Relaxed structures: Cu2ZnSiS2Se2

In Cu2ZnSiS2Se2, one Cu atom in 8 was replaced by Mn, Ni or Hg. All runs used one cell of 32 atoms, in which the atoms and the lattice relaxed.

Cu2ZnSiS2Se2 (C2), relaxed in PBEsol:
{"group": "C2", "cell": {"a": 11.89, "b": 5.339, "c": 5.351, "beta": 116.17}, "sites": [["Cu", "4c", 0.2499, 0.4986, 0.7192], ["S", "4c", 0.1222, 0.2385, 0.386], ["Se", "4c", 0.1294, 0.7656, 0.8661], ["Si", "2b", 0, 0.0139, 0.5], ["Zn", "2a", 0, 0.4892, 0]]}

Mn substituting for Cu in Cu2ZnSiS2Se2 (C2), 1 in 8, spin-polarized, relaxed in PBEsol:
32
Lattice="2.3591 -5.3487 -4.8174 -2.3553 -5.3443 4.8145 -11.9538 0.0043 -0.0022" pbc="T T T"
Mn -7.267 -5.34 -3.471
S -3.065 -6.75 -2.963
S -9.091 -4.035 -2.959
Si -4.776 -7.969 -2.4
Si 1.143 -5.27 -2.402
S -6.501 -6.747 -1.828
S -0.581 -4.071 -1.849
Cu -8.322 -7.984 -1.396
Cu -2.352 -5.357 -1.359
Cu -8.27 -2.7 -1.354
Se -10.089 -1.287 -0.656
Se -4.096 -9.292 -0.631
Se -10.1 -6.585 -0.647
Se -4.115 -3.919 -0.643
Zn -0.015 -8.061 -0.033
Zn -5.961 -5.393 0.026
Zn -0.014 -2.745 0.007
Zn -5.963 -0.072 -0.005
Se -7.806 -9.236 0.606
Se -1.873 -6.603 0.627
Se -7.833 -3.934 0.648
Se -1.861 -1.259 0.65
Cu -3.649 -8.028 1.353
Cu -9.625 -5.35 1.35
Cu -3.648 -2.679 1.352
S -5.406 -6.733 1.871
S -11.398 -4.071 1.853
Si -7.136 -7.929 2.412
Si -1.179 -5.279 2.391
S -8.875 -6.739 2.948
S -2.902 -4.072 2.949
Cu -4.665 -5.352 3.476

Ni substituting for Cu in Cu2ZnSiS2Se2 (C2), 1 in 8, spin-polarized, relaxed in PBEsol:
32
Lattice="2.3524 -5.3186 -4.7891 -2.3444 -5.3208 4.7954 -11.8989 0.0089 0.0028" pbc="T T T"
Ni -7.244 -5.319 -3.41
S -8.969 -4.062 -2.973
S -3.047 -6.704 -2.937
Si -4.773 -7.897 -2.386
Si -10.711 -5.229 -2.395
S -6.5 -6.673 -1.878
S -0.533 -4.038 -1.838
Cu -8.285 -2.676 -1.366
Cu -8.233 -7.961 -1.326
Cu -2.305 -5.317 -1.341
Se -4.094 -9.232 -0.633
Se -10.04 -6.555 -0.636
Se -4.096 -3.907 -0.64
Se -10.01 -1.213 -0.589
Zn 0.004 -8.033 0.002
Zn -5.953 -5.374 -0.004
Zn -11.878 -2.694 0.015
Zn -5.962 -0.054 0.002
Se -7.845 -9.261 0.643
Se -1.847 -6.565 0.649
Se -7.802 -3.899 0.642
Se -1.848 -1.248 0.64
Cu -3.63 -2.665 1.349
Cu -3.626 -7.988 1.352
Cu -9.579 -5.318 1.355
S -5.406 -6.716 1.842
S -11.345 -4.038 1.864
Si -7.126 -7.917 2.392
Si -13.064 -5.24 2.415
S -8.843 -6.714 2.945
S -2.895 -4.054 2.946
Cu -4.666 -5.334 3.446

Hg substituting for Cu in Cu2ZnSiS2Se2 (C2), 1 in 8, relaxed in PBEsol:
32
Lattice="2.3915 -5.4148 -4.8688 -2.3486 -5.399 4.8723 -11.9864 0.048 0.0138" pbc="T T T"
Hg -7.319 -5.401 -3.462
S -3.033 -6.839 -2.998
S -9.268 -3.878 -2.932
Si -4.702 -8.099 -2.388
Si 1.126 -5.324 -2.418
S -0.607 -4.126 -1.879
S -6.404 -6.937 -1.669
Cu -8.349 -8.088 -1.37
Cu -2.382 -5.411 -1.403
Cu -8.263 -2.65 -1.291
Se -10.2 -1.318 -0.798
Se -4.012 -9.418 -0.61
Se -10.097 -6.61 -0.65
Se -4.114 -3.948 -0.648
Zn -0.033 -8.092 -0.077
Zn -0.045 -2.813 0.004
Zn -5.933 -0.087 -0.005
Zn -5.93 -5.434 0.104
Se -7.66 -9.271 0.621
Se -1.903 -6.638 0.589
Se -7.818 -3.955 0.67
Se -1.844 -1.257 0.659
Cu -3.634 -2.696 1.349
Cu -3.625 -8.112 1.37
Cu -9.628 -5.371 1.365
S -5.358 -6.793 1.941
S -11.404 -4.069 1.869
Si -1.186 -5.306 2.351
Si -7.115 -7.97 2.475
S -8.874 -6.766 2.981
S -2.891 -4.086 2.966
Cu -4.617 -5.4 3.535
